Relaxed structures: Mo2Re2S5Se3

Shear strain was applied to Mo2Re2S5Se3 between [010] and [001]. The strain is the decrease of the right angle between them, in hundredths of a radian. Indices refer to the conventional cell of the ordered crystal (Pm). Only the atoms relaxed in the strained cells.

Mo2Re2S5Se3 (Pm), +1.5% shear strain between [010] and [001], relaxed in PBE+D3(BJ) (GPAW) (doubtful: the cells may differ in a second way, such as a distortion that only some of them made, so their differences needn't come from the stated change):
12
Lattice="-0.0002 -0.0279 5.4925 3.1507 0.0236 0 0.0928 12.3651 0.0002" pbc="T T T"
S 0.082 7.65 0.947
Re 3.173 3.06 0.996
S 3.211 10.939 0.965
Re 1.646 9.295 1.73
S 1.608 1.427 1.776
S 1.587 4.666 1.804
Mo 1.598 3.028 3.557
Se 1.655 7.614 3.63
Se 1.633 10.958 3.647
S 0.033 1.518 4.597
Se 3.163 4.742 4.605
Mo 0.069 9.268 4.703

Mo2Re2S5Se3 (Pm), +3% shear strain between [010] and [001], relaxed in PBE+D3(BJ) (GPAW) (doubtful: the cells may differ in a second way, such as a distortion that only some of them made, so their differences needn't come from the stated change):
12
Lattice="-0.0004 -0.0279 5.4925 3.1507 0.0473 0 0.1855 12.3651 0.0002" pbc="T T T"
S 0.163 7.649 0.938
Re 3.195 3.084 1.005
S 3.272 10.963 0.956
Re 1.717 9.307 1.719
S 1.64 1.44 1.785
S 1.599 4.677 1.813
Mo 1.621 3.04 3.566
Se 1.736 7.628 3.62
Se 1.692 10.968 3.638
S 0.066 1.518 4.607
Se 3.175 4.765 4.614
Mo 0.139 9.268 4.696

Mo2Re2S5Se3 (Pm), +4.5% shear strain between [010] and [001], relaxed in PBE+D3(BJ) (GPAW) (doubtful: the cells may differ in a second way, such as a distortion that only some of them made, so their differences needn't come from the stated change):
12
Lattice="-0.0006 -0.0279 5.4925 3.1507 0.0709 0 0.2783 12.3651 0.0002" pbc="T T T"
S 0.245 7.651 0.922
S 3.332 10.985 0.939
Re 3.218 3.107 1.019
Re 1.788 9.319 1.705
S 1.674 1.454 1.801
S 1.61 4.687 1.83
Mo 1.645 3.052 3.584
Se 1.816 7.639 3.604
Se 1.749 10.981 3.622
S 0.099 1.517 4.622
Se 3.187 4.789 4.63
Mo 3.359 9.339 4.678
